Relaxed structures: WC

In WC, one W atom in 18 was replaced by Cd, In or Re. All runs used one cell of 36 atoms, in which the atoms and the lattice relaxed.

WC (P-6m2), relaxed in r2SCAN+D3(BJ):
{"group": "P-6m2", "cell": {"a": 2.903, "c": 2.829}, "sites": [["C", "1d", "1/3", "2/3", 0.5], ["W", "1a", 0, 0, 0]]}

WC (P-6m2), relaxed in HSE03:
{"group": "P-6m2", "cell": {"a": 2.901, "c": 2.827}, "sites": [["C", "1d", "1/3", "2/3", 0.5], ["W", "1a", 0, 0, 0]]}

Cd substituting for W in WC (P-6m2), 1 in 18, relaxed in r2SCAN:
{"group": "R3m", "cell": {"a": 8.791, "c": 17.012}, "sites": [["C", "9b", 0.0943, 0.5471, 0.7456], ["C", "9b", 0.0944, 0.5472, 0.9214], ["C", "9b", 0.1103, 0.5552, 0.2488], ["C", "9b", 0.1104, 0.5552, 0.0833], ["C", "9b", 0.1109, 0.2217, 0.7508], ["C", "9b", 0.1109, 0.2218, 0.9165], ["Cd", "3a", 0, 0, 0.1671], ["W", "3a", 0, 0, 0.0026], ["W", "3a", 0, 0, 0.3317], ["W", "3a", 0, 0, 0.4995], ["W", "3a", 0, 0, 0.6663], ["W", "3a", 0, 0, 0.8338], ["W", "18c", 0.0016, 0.3343, 0.3333], ["W", "18c", 0.0025, 0.3358, 0.1666]]}

Cd substituting for W in WC (P-6m2), 1 in 18, relaxed in PBEsol:
{"group": "R3m", "cell": {"a": 8.747, "c": 16.96}, "sites": [["C", "9b", 0.0941, 0.5471, 0.0792], ["C", "9b", 0.0943, 0.5471, 0.2544], ["C", "9b", 0.1106, 0.5553, 0.5823], ["C", "9b", 0.1107, 0.5553, 0.4165], ["C", "9b", 0.1108, 0.2215, 0.0841], ["C", "9b", 0.1108, 0.2215, 0.2499], ["Cd", "3a", 0, 0, 0.5005], ["W", "3a", 0, 0, 0.1672], ["W", "3a", 0, 0, 0.336], ["W", "3a", 0, 0, 0.665], ["W", "3a", 0, 0, 0.8328], ["W", "3a", 0, 0, 0.9996], ["W", "18c", 0.0015, 0.3343, 0.6666], ["W", "18c", 0.0022, 0.3354, 0.4999]]}

Cd substituting for W in WC (P-6m2), 1 in 18, relaxed in r2SCAN+D3(BJ):
{"group": "R3m", "cell": {"a": 8.763, "c": 16.971}, "sites": [["C", "9b", 0.0944, 0.5472, 0.7457], ["C", "9b", 0.0946, 0.5473, 0.9213], ["C", "9b", 0.1103, 0.5552, 0.2488], ["C", "9b", 0.1104, 0.5552, 0.0833], ["C", "9b", 0.1109, 0.2217, 0.7508], ["C", "9b", 0.1109, 0.2217, 0.9165], ["Cd", "3a", 0, 0, 0.1671], ["W", "3a", 0, 0, 0.0027], ["W", "3a", 0, 0, 0.3317], ["W", "3a", 0, 0, 0.4995], ["W", "3a", 0, 0, 0.6663], ["W", "3a", 0, 0, 0.8338], ["W", "18c", 0.0016, 0.3343, 0.3333], ["W", "18c", 0.0025, 0.3356, 0.1666]]}

Cd substituting for W in WC (P-6m2), 1 in 18, relaxed in HSE06:
{"group": "R3m", "cell": {"a": 8.751, "c": 16.947}, "sites": [["C", "9b", 0.0939, 0.5469, 0.079], ["C", "9b", 0.094, 0.547, 0.2547], ["C", "9b", 0.1102, 0.5551, 0.5821], ["C", "9b", 0.1103, 0.5551, 0.4166], ["C", "9b", 0.1108, 0.2216, 0.2499], ["C", "9b", 0.1108, 0.2217, 0.0842], ["Cd", "3a", 0, 0, 0.5005], ["W", "3a", 0, 0, 0.1672], ["W", "3a", 0, 0, 0.3362], ["W", "3a", 0, 0, 0.6649], ["W", "3a", 0, 0, 0.8328], ["W", "3a", 0, 0, 0.9996], ["W", "18c", 0.0016, 0.3343, 0.6666], ["W", "18c", 0.0026, 0.3356, 0.4999]]}

In substituting for W in WC (P-6m2), 1 in 18, relaxed in r2SCAN:
{"group": "R3m", "cell": {"a": 8.795, "c": 17.027}, "sites": [["C", "9b", 0.0958, 0.5479, 0.9213], ["C", "9b", 0.0959, 0.5479, 0.7458], ["C", "9b", 0.1108, 0.2217, 0.7507], ["C", "9b", 0.111, 0.2219, 0.9164], ["C", "9b", 0.1111, 0.2222, 0.5825], ["C", "9b", 0.1111, 0.2222, "5/12"], ["In", "3a", 0, 0, 0.1668], ["W", "3a", 0, 0, 0.0015], ["W", "3a", 0, 0, 0.3326], ["W", "3a", 0, 0, 0.4997], ["W", "3a", 0, 0, 0.6664], ["W", "3a", 0, 0, 0.8336], ["W", "18c", 0.001, 0.3363, 0.1666], ["W", "18c", 0.0015, 0.3341, 0.3333]]}

In substituting for W in WC (P-6m2), 1 in 18, relaxed in PBEsol:
{"group": "R3m", "cell": {"a": 8.752, "c": 16.974}, "sites": [["C", "9b", 0.0954, 0.5477, 0.2544], ["C", "9b", 0.0954, 0.5477, 0.0793], ["C", "9b", 0.1108, 0.2216, 0.084], ["C", "9b", 0.1109, 0.2218, 0.2498], ["C", "9b", 0.111, 0.222, 0.9159], ["C", "9b", 0.111, 0.222, 0.7499], ["In", "3a", 0, 0, 0.5002], ["W", "3a", 0, 0, 0.167], ["W", "3a", 0, 0, 0.335], ["W", "3a", 0, 0, 0.6657], ["W", "3a", 0, 0, 0.833], ["W", "3a", 0, 0, 0.9997], ["W", "18c", 0.0009, 0.3362, 0.4999], ["W", "18c", 0.0015, 0.3342, 0.6666]]}

In substituting for W in WC (P-6m2), 1 in 18, relaxed in r2SCAN+D3(BJ):
{"group": "R3m", "cell": {"a": 8.767, "c": 16.985}, "sites": [["C", "9b", 0.096, 0.548, 0.2546], ["C", "9b", 0.096, 0.548, 0.0792], ["C", "9b", 0.1109, 0.2217, 0.084], ["C", "9b", 0.111, 0.2219, 0.2498], ["C", "9b", 0.1111, 0.2222, 0.75], ["C", "9b", 0.1111, 0.2222, 0.9158], ["In", "3a", 0, 0, 0.5002], ["W", "3a", 0, 0, 0.1669], ["W", "3a", 0, 0, 0.3349], ["W", "3a", 0, 0, 0.6658], ["W", "3a", 0, 0, 0.833], ["W", "3a", 0, 0, 0.9997], ["W", "18c", 0.001, 0.3362, 0.4999], ["W", "18c", 0.0015, 0.3341, 0.6666]]}

In substituting for W in WC (P-6m2), 1 in 18, relaxed in HSE06:
{"group": "R3m", "cell": {"a": 8.755, "c": 16.963}, "sites": [["C", "9b", 0.0954, 0.5477, 0.9214], ["C", "9b", 0.0955, 0.5477, 0.7457], ["C", "9b", 0.1108, 0.2217, 0.7507], ["C", "9b", 0.1109, 0.2219, 0.9164], ["C", "9b", 0.111, 0.2221, 0.4167], ["C", "9b", 0.1111, 0.5555, 0.2491], ["In", "3a", 0, 0, 0.1668], ["W", "3a", 0, 0, 0.0017], ["W", "3a", 0, 0, 0.3324], ["W", "3a", 0, 0, 0.4997], ["W", "3a", 0, 0, 0.6664], ["W", "3a", 0, 0, 0.8336], ["W", "18c", 0.0011, 0.3361, 0.1666], ["W", "18c", 0.0015, 0.3342, 0.3333]]}

Re substituting for W in WC (P-6m2), 1 in 18, relaxed in r2SCAN:
{"group": "R3m", "cell": {"a": 8.728, "c": 16.997}, "sites": [["C", "9b", 0.1106, 0.5553, 0.2499], ["C", "9b", 0.1107, 0.2214, 0.0842], ["C", "9b", 0.1107, 0.2214, 0.2492], ["C", "9b", 0.1109, 0.5555, 0.0833], ["C", "9b", 0.1109, 0.2219, 0.9167], ["C", "9b", 0.111, 0.5555, 0.4167], ["Re", "3a", 0, 0, 0.1667], ["W", "3a", 0, 0, 0.3335], ["W", "3a", 0, 0, 0.5], ["W", "3a", 0, 0, 0.6666], ["W", "3a", 0, 0, 0.8333], ["W", "3a", 0, 0, 0], ["W", "18c", 0.0002, 0.3338, 0.8333], ["W", "18c", 0.0004, 0.3337, 0.6667]]}

Re substituting for W in WC (P-6m2), 1 in 18, relaxed in PBEsol:
{"group": "R3m", "cell": {"a": 8.688, "c": 16.945}, "sites": [["C", "9b", 0.1106, 0.5553, 0.5833], ["C", "9b", 0.1106, 0.2213, 0.4175], ["C", "9b", 0.1106, 0.2213, 0.5825], ["C", "9b", 0.1109, 0.5554, 0.4167], ["C", "9b", 0.1109, 0.2219, 0.25], ["C", "9b", 0.1111, 0.5555, 0.75], ["Re", "3a", 0, 0, 0.5], ["W", "3a", 0, 0, 0.1666], ["W", "3a", 0, 0, 0.3333], ["W", "3a", 0, 0, 0.6668], ["W", "3a", 0, 0, 0.8333], ["W", "3a", 0, 0, 0.9999], ["W", "18c", 0.0002, 0.3331, 0.5], ["W", "18c", 0.0004, 0.3337, 0]]}

Re substituting for W in WC (P-6m2), 1 in 18, relaxed in r2SCAN+D3(BJ):
{"group": "R3m", "cell": {"a": 8.702, "c": 16.957}, "sites": [["C", "9b", 0.1106, 0.5553, 0.2499], ["C", "9b", 0.1107, 0.2213, 0.0842], ["C", "9b", 0.1107, 0.2214, 0.2492], ["C", "9b", 0.1109, 0.5555, 0.0833], ["C", "9b", 0.1109, 0.2219, 0.9167], ["C", "9b", 0.1111, 0.5555, 0.4167], ["Re", "3a", 0, 0, 0.1667], ["W", "3a", 0, 0, 0.3335], ["W", "3a", 0, 0, 0.5], ["W", "3a", 0, 0, 0.6666], ["W", "3a", 0, 0, 0.8333], ["W", "3a", 0, 0, 0.9999], ["W", "18c", 0.0002, 0.3338, 0.8333], ["W", "18c", 0.0004, 0.3337, 0.6667]]}

Re substituting for W in WC (P-6m2), 1 in 18, relaxed in HSE06:
{"group": "R3m", "cell": {"a": 8.688, "c": 16.931}, "sites": [["C", "9b", 0.1106, 0.5553, 0.2499], ["C", "9b", 0.1106, 0.2212, 0.0842], ["C", "9b", 0.1106, 0.2212, 0.2491], ["C", "9b", 0.1109, 0.5555, 0.0833], ["C", "9b", 0.1109, 0.2219, 0.9167], ["C", "9b", 0.111, 0.5555, 0.4167], ["Re", "3a", 0, 0, 0.1667], ["W", "3a", 0, 0, 0.3335], ["W", "3a", 0, 0, 0.5], ["W", "3a", 0, 0, 0.6666], ["W", "3a", 0, 0, 0.8333], ["W", "3a", 0, 0, 0], ["W", "18c", 0.0002, 0.3339, 0.8333], ["W", "18c", 0.0004, 0.3337, 0.6667]]}

Re substituting for W in WC (P-6m2), 1 in 18, relaxed in HSE03:
{"group": "R3m", "cell": {"a": 8.693, "c": 16.939}, "sites": [["C", "9b", 0.1106, 0.5553, 0.5833], ["C", "9b", 0.1106, 0.2212, 0.4176], ["C", "9b", 0.1106, 0.2212, 0.5824], ["C", "9b", 0.1109, 0.5555, 0.4166], ["C", "9b", 0.1109, 0.2219, 0.25], ["C", "9b", 0.111, 0.5555, 0.75], ["Re", "3a", 0, 0, 0.5], ["W", "3a", 0, 0, 0.1666], ["W", "3a", 0, 0, 0.3333], ["W", "3a", 0, 0, 0.6668], ["W", "3a", 0, 0, 0.8333], ["W", "3a", 0, 0, 0.9999], ["W", "18c", 0.0002, 0.3339, 0.1667], ["W", "18c", 0.0004, 0.3337, 0]]}
